Crystal record: BaSr2ZnSi2O8 (P-3m1)

BaSr2ZnSi2O8 was built from BaCa2MgSi2O8 (P-3) by replacing Ca by Sr, then replacing Mg by Zn.

How was it computed?
Structure relaxed by HSE06 in our DFT code. Relaxed separately: r2SCAN (our DFT code) and PBEsol+U (VASP; U = 3.32 eV on Co d, U = 6.2 eV on Ni d, U = 7.5 eV on Zn d).

Computing times, on virtual CPUs of a shared AMD EPYC server
Method | k-points | One run
HSE06 (our DFT code) | 5×5×3 | 47 s on 2 CPUs
r2SCAN (our DFT code) | 5×5×3 | 31 s on 1 CPU
PBEsol+U (VASP) | 5×5×3 | not given
r2SCAN+rVV10 (our DFT code) | 5×5×3 | 15 s on 1 CPU
CAM-B3LYP (our DFT code) | 3×3×2 | 46 s on 1 CPU
HSE06+BSE (VASP) | 5×5×3 | not given
One run is the wall time to compute the 14-atom cell from scratch, at fixed geometry with those k-points, plus any analysis of its bands, orbitals and charges, which differs between methods. Semilocal runs correct the energies, forces and stresses of CAM-B3LYP (our DFT code) for a coarse k-mesh, and a single run's time leaves them out. The time of a method with +BSE in its name includes its semilocal bands and screening, but not the run whose gap it borrows.

What does the calculation predict?
Property | Method and value
Band gap (eV) | HSE06 gives 6.25, r2SCAN gives 5.29, PBEsol+U gives 4.72
Formation energy (eV/atom) | HSE06 gives −2.870, r2SCAN gives −3.035
Volume per atom (Å³) | HSE06 gives 13.23, r2SCAN gives 13.19, PBEsol+U gives 12.79
Harmonic-mean electron mass (m_e) | r2SCAN gives 0.405, PBEsol+U gives 0.387

In HSE06 the gap is indirect. CAM-B3LYP typically makes a semiconductor's gap 2.5 eV too wide. The hybrid CAM-B3LYP in our DFT code disagrees on the band gap, giving 9.53 eV. Excitons were added by the Bethe-Salpeter equation (HSE06+BSE, in VASP), on r2SCAN bands moved rigidly to the gap of HSE06. The equation's k-mesh and limited bands can put its refractive index 5% off, or 10% near the absorption edge. HSE06's gap is often 1 to 3 eV too narrow in a wide-gap crystal, and about 1 eV in a thin film, which puts the excitons too low by as much, and an index up to 15% too high. In HSE06+BSE, the mean refractive index at 589 nm is 1.85.

What is known of its stability?
At 0 K, HSE06 finds a vibration that is very soft or unstable, though r2SCAN finds no imaginary vibration at the zone centre.

Where are the atoms?
data_BaSr2ZnSi2O8
_symmetry_space_group_name_H-M 'P-3m1'
_symmetry_Int_Tables_number 164
_cell_length_a 5.518
_cell_length_b 5.518
_cell_length_c 7.021
_cell_angle_alpha 90
_cell_angle_beta 90
_cell_angle_gamma 120
loop_
_atom_site_label
_atom_site_fract_x
_atom_site_fract_y
_atom_site_fract_z
O1 0.3333 0.6667 0.0011
O2 0.3515 0.1757 0.3191
Zn1 0 0 0.5
Si1 0.6667 0.3333 0.2264
Sr1 0.3333 0.6667 0.3385
Ba1 0 0 0